Relaxed structures: Al7P2As2Sb3

The amount of Si in Al7P2As2Sb3 was varied, by putting it in place of one P atom (site 2 of 2) in cells of 42 and 28 atoms. In each cell the atoms and the lattice relaxed.

Si substituting for P (site 2 of 2) in Al7P2As2Sb3 (R3m), 16.7% Si, relaxed in PBEsol (VASP):
42
Lattice="-6.1718 3.5633 -0.0025 0.0003 7.1272 -0.0012 2.0502 -1.1837 -23.726" pbc="T T T"
Al -4.119 2.378 -23.581
Al -0.011 2.377 -23.58
Al -2.064 5.949 -23.581
Sb -4.107 2.371 -20.939
Sb -0.017 2.37 -20.939
Sb -2.061 5.957 -20.94
Al 0.009 -0.005 -19.839
Al -2.063 3.584 -19.843
Al -4.135 7.122 -19.844
As 0.004 -0.003 -17.411
As -2.062 3.578 -17.414
As -4.129 7.124 -17.416
Al -2.064 1.192 -16.615
Al -4.119 4.755 -16.595
Al -0.005 4.754 -16.593
Si -2.06 1.189 -14.202
P -4.118 4.754 -14.231
P -0.003 4.753 -14.23
Al -4.139 2.39 -13.608
Al 0.017 2.39 -13.605
Al -2.061 5.918 -13.606
As -4.132 2.386 -11.103
As 0.012 2.386 -11.1
As -2.06 5.924 -11.102
Al -0.011 0.007 -10.354
Al -2.06 3.555 -10.354
Al -4.109 7.134 -10.355
P -0.007 0.004 -7.953
P -2.06 3.559 -7.954
P -4.112 7.132 -7.955
Al -2.059 1.189 -7.3
Al -4.117 4.754 -7.318
Al -0.003 4.753 -7.317
Sb -2.057 1.187 -4.617
Sb -4.116 4.755 -4.631
Sb -0.004 4.751 -4.63
Al -4.12 2.379 -3.576
Al 0 2.379 -3.564
Al -2.059 5.937 -3.566
Sb -4.116 2.376 -0.925
Sb 0.001 2.376 -0.911
Sb -2.057 5.938 -0.912
